Relaxed structures: Sn

Biaxial strain was applied to pure Sn in the (001) plane. Positive strain is tensile. The atoms and the rest of the lattice relaxed, so that the only stress is the imposed one.

Sn (I41/amd), -2% biaxial strain in the (001) plane, relaxed in PBEsol (VASP):
{"group": "I4_1/amd", "origin": 2, "cell": {"a": 5.712, "c": 3.199}, "sites": [["Sn", "4a", 0, 0.25, 0.875]]}
